Relaxed structures: WMoS2Se2

The amount of Sb in WMoS2Se2 was varied, by putting it in place of one Se atom (next to 3 W) in cells of 24 and 12 atoms. In each cell the atoms and the lattice relaxed.

WMoS2Se2 (P3m1), relaxed in HSE06+D3(BJ) (VASP):
{"group": "P3m1", "cell": {"a": 3.172, "c": 12.159}, "sites": [["Mo", "1b", "1/3", "2/3", 0.2549], ["S", "1a", 0, 0, 0.3795], ["S", "1b", "1/3", "2/3", 0.8802], ["Se", "1a", 0, 0, 0.1161], ["Se", "1b", "1/3", "2/3", 0.6147], ["W", "1a", 0, 0, 0.7546]]}

Sb substituting for Se (next to 3 W) in WMoS2Se2 (P3m1), 12.5% Sb, spin-polarized, relaxed in r2SCAN+D3(BJ) (VASP):
{"group": "P3m1", "cell": {"a": 6.477, "c": 12.795}, "sites": [["Mo", "1c", "2/3", "1/3", 0.2522], ["Mo", "3d", 0.1665, 0.333, 0.2517], ["S", "1a", 0, 0, 0.3708], ["S", "1c", "2/3", "1/3", 0.8792], ["S", "3d", 0.0011, 0.5006, 0.3703], ["S", "3d", 0.1665, 0.3331, 0.8781], ["Sb", "1c", "2/3", "1/3", 0.5985], ["Se", "1a", 0, 0, 0.1195], ["Se", "3d", 0.1664, 0.3327, 0.627], ["Se", "3d", 0.5002, 0.0003, 0.1197], ["W", "1a", 0, 0, 0.7592], ["W", "3d", 0.5021, 0.0042, 0.7602]]}

Sb substituting for Se (next to 3 W) in WMoS2Se2 (P3m1), 12.5% Sb, spin-polarized, relaxed in rev-vdW-DF2 (VASP):
{"group": "P3m1", "cell": {"a": 6.479, "c": 12.795}, "sites": [["Mo", "1c", "2/3", "1/3", 0.2524], ["Mo", "3d", 0.1665, 0.333, 0.2519], ["S", "1a", 0, 0, 0.3721], ["S", "1c", "2/3", "1/3", 0.8807], ["S", "3d", 0.0011, 0.5006, 0.3716], ["S", "3d", 0.1666, 0.3333, 0.8795], ["Sb", "1c", "2/3", "1/3", 0.5966], ["Se", "1a", 0, 0, 0.118], ["Se", "3d", 0.1664, 0.3328, 0.6253], ["Se", "3d", 0.5002, 0.0003, 0.1182], ["W", "1a", 0, 0, 0.7594], ["W", "3d", 0.5021, 0.0042, 0.7604]]}

Sb substituting for Se (next to 3 W) in WMoS2Se2 (P3m1), 12.5% Sb, spin-polarized, relaxed in HSE06+D3(BJ) (VASP):
{"group": "P3m1", "cell": {"a": 6.356, "c": 12.202}, "sites": [["Mo", "1c", "2/3", "1/3", 0.253], ["Mo", "3d", 0.1665, 0.3329, 0.253], ["S", "1a", 0, 0, 0.3774], ["S", "1c", "2/3", "1/3", 0.8834], ["S", "3d", 0.0007, 0.5003, 0.3766], ["S", "3d", 0.1662, 0.3324, 0.8833], ["Sb", "1c", "2/3", "1/3", 0.5929], ["Se", "1a", 0, 0, 0.1147], ["Se", "3d", 0.1665, 0.333, 0.6196], ["Se", "3d", 0.5, 0.0001, 0.1148], ["W", "1a", 0, 0, 0.7584], ["W", "3d", 0.5009, 0.0017, 0.7595]]}

Sb substituting for Se (next to 3 W) in WMoS2Se2 (P3m1), 25% Sb, relaxed in r2SCAN+D3(BJ) (VASP):
12
Lattice="1.6086 -2.7862 0 -3.2172 0 0 0 0 -26.0336" pbc="T T T"
S 0 0 -24.33
W 0 -1.857 -22.798
Se 0 0 -21.091
S 0 -1.857 -17.979
Mo 0 0 -16.454
Se 0 -1.857 -14.754
S 0 0 -11.606
W 0 -1.857 -10.105
Sb 0 0 -7.914
S 0 -1.857 -4.641
Mo 0 0 -3.115
Se 0 -1.857 -1.415

Sb substituting for Se (next to 3 W) in WMoS2Se2 (P3m1), 25% Sb, relaxed in rev-vdW-DF2 (VASP):
12
Lattice="1.6102 -2.789 0 -3.2204 0 0 0 0 -26.0236" pbc="T T T"
S 0 0 -24.342
W 0 -1.859 -22.794
Se 0 0 -21.065
S 0 -1.859 -17.986
Mo 0 0 -16.449
Se 0 -1.859 -14.729
S 0 0 -11.611
W 0 -1.859 -10.093
Sb 0 0 -7.881
S 0 -1.859 -4.663
Mo 0 0 -3.124
Se 0 -1.859 -1.404
